Relaxed structures: Cu2ZnSnSe2Te2

One point defect at a time was put into Cu2ZnSnSe2Te2: Zn-on-Cu antisite; Se vacancy. The perfect cell has 32 atoms. Its lattice was held, and the atoms relaxed.

A neutral Zn-on-Cu antisite in Cu2ZnSnSe2Te2 (Fmm2), 32-atom cell, relaxed in r2SCAN:
32
Lattice="0 8.4157 0 8.3182 4.2078 5.9044 8.3182 4.2078 -5.9044" pbc="T T T"
Te 8.32 6.443 -4.445
Te 8.326 10.4 -4.425
Sn 8.273 4.222 -2.769
Sn 12.523 8.401 -2.769
Zn 4.142 4.246 -2.679
Sn 4.14 8.369 -2.73
Zn 8.272 8.41 -2.714
Zn 12.523 12.629 -2.714
Se 10.309 8.445 -1.259
Se 10.487 12.594 -1.259
Se 2.169 4.208 -1.207
Se 6.135 4.207 -1.221
Se 1.99 8.415 -1.207
Se 6.305 8.422 -1.226
Se 14.66 8.417 -1.221
Se 14.49 12.618 -1.226
Cu 2.08 2.104 -0.003
Cu 2.08 6.312 -0.001
Cu 6.204 6.314 -0.034
Zn 10.398 6.312 0.029
Cu 6.226 10.522 -0.013
Cu 10.398 10.52 0.034
Cu 14.57 10.517 -0.013
Cu 14.592 14.725 -0.034
Te 8.246 6.193 1.511
Te 4.151 6.431 1.48
Te 12.55 6.431 1.511
Te 4.157 10.388 1.46
Te 12.492 10.385 1.455
Te 8.304 10.654 1.455
Sn 8.337 8.462 3.174
Zn 8.336 12.585 3.226

A neutral Zn-on-Cu antisite in Cu2ZnSnSe2Te2 (Fmm2), 32-atom cell, relaxed in PBEsol:
32
Lattice="0 8.3419 0 8.2777 4.171 5.8509 8.2777 4.171 -5.8509" pbc="T T T"
Te 8.28 6.398 -4.424
Te 8.283 10.297 -4.405
Sn 8.231 4.185 -2.744
Sn 4.12 8.293 -2.704
Zn 8.234 8.336 -2.686
Sn 12.464 8.328 -2.744
Zn 12.46 12.519 -2.686
Zn 4.121 4.208 -2.649
Se 2.168 4.172 -1.175
Se 6.096 4.17 -1.191
Se 1.97 8.34 -1.175
Se 6.287 8.349 -1.198
Se 14.599 8.343 -1.191
Se 10.25 8.382 -1.238
Se 10.445 12.473 -1.238
Se 14.407 12.506 -1.198
Cu 2.069 2.085 -0.006
Cu 2.069 6.256 0
Cu 6.177 6.261 -0.037
Zn 10.347 6.256 0.03
Cu 6.196 10.43 -0.015
Cu 10.347 10.427 0.032
Cu 14.498 10.425 -0.015
Cu 14.517 14.594 -0.037
Te 4.133 6.387 1.446
Te 4.137 10.286 1.427
Te 12.433 10.281 1.423
Te 8.262 10.574 1.423
Te 8.199 6.128 1.487
Te 12.496 6.384 1.487
Sn 8.296 8.391 3.147
Zn 8.296 12.476 3.202

A neutral Se vacancy in Cu2ZnSnSe2Te2 (Fmm2), 32-atom cell, relaxed in r2SCAN:
31
Lattice="0 8.4157 0 8.3182 4.2078 5.9044 8.3182 4.2078 -5.9044" pbc="T T T"
Te 8.334 6.411 -4.46
Te 8.334 10.42 -4.46
Zn 12.318 12.624 -2.923
Sn 8.254 4.208 -2.77
Sn 4.248 8.416 -2.755
Zn 4.18 4.208 -2.715
Zn 8.368 8.416 -2.716
Sn 12.825 8.416 -2.356
Se 14.408 12.624 -1.407
Se 10.322 8.416 -1.282
Se 10.399 12.624 -1.28
Se 2.157 4.208 -1.239
Se 6.143 4.208 -1.22
Se 2.131 8.416 -1.199
Se 6.34 8.416 -1.226
Cu 10.309 6.327 -0.082
Cu 10.309 10.504 -0.082
Cu 2.113 2.14 -0.015
Cu 2.113 6.276 -0.015
Cu 6.114 6.313 -0.008
Cu 6.114 10.519 -0.008
Cu 14.491 11.084 0.329
Cu 14.491 14.163 0.329
Te 8.245 6.229 1.444
Te 8.245 10.602 1.444
Te 12.372 6.416 1.457
Te 12.372 10.415 1.457
Te 4.112 2.15 1.555
Te 4.112 6.266 1.555
Zn 8.929 12.624 2.867
Sn 8.355 8.416 3.154

A neutral Se vacancy in Cu2ZnSnSe2Te2 (Fmm2), 32-atom cell, relaxed in PBEsol:
31
Lattice="0 8.3419 0 8.2777 4.171 5.8509 8.2777 4.171 -5.8509" pbc="T T T"
Te 8.297 6.372 -4.432
Te 8.297 10.312 -4.432
Zn 12.253 12.513 -2.902
Zn 4.164 4.171 -2.683
Sn 8.214 4.171 -2.743
Sn 4.228 8.342 -2.742
Zn 8.313 8.342 -2.68
Sn 12.769 8.342 -2.302
Se 14.321 12.513 -1.408
Se 10.265 8.342 -1.257
Se 10.369 12.513 -1.256
Se 2.166 4.171 -1.206
Se 6.105 4.171 -1.183
Se 2.114 8.342 -1.161
Se 6.317 8.342 -1.19
Cu 10.26 6.266 -0.083
Cu 10.26 10.417 -0.083
Cu 2.1 2.116 -0.018
Cu 2.1 6.226 -0.018
Cu 6.081 6.261 -0.009
Cu 6.081 10.423 -0.009
Cu 14.416 11.005 0.331
Cu 14.416 14.021 0.331
Te 8.204 6.165 1.402
Te 12.309 6.382 1.419
Te 12.309 10.302 1.419
Te 8.204 10.518 1.402
Te 4.091 2.142 1.535
Te 4.091 6.2 1.535
Zn 8.896 12.513 2.843
Sn 8.325 8.342 3.12
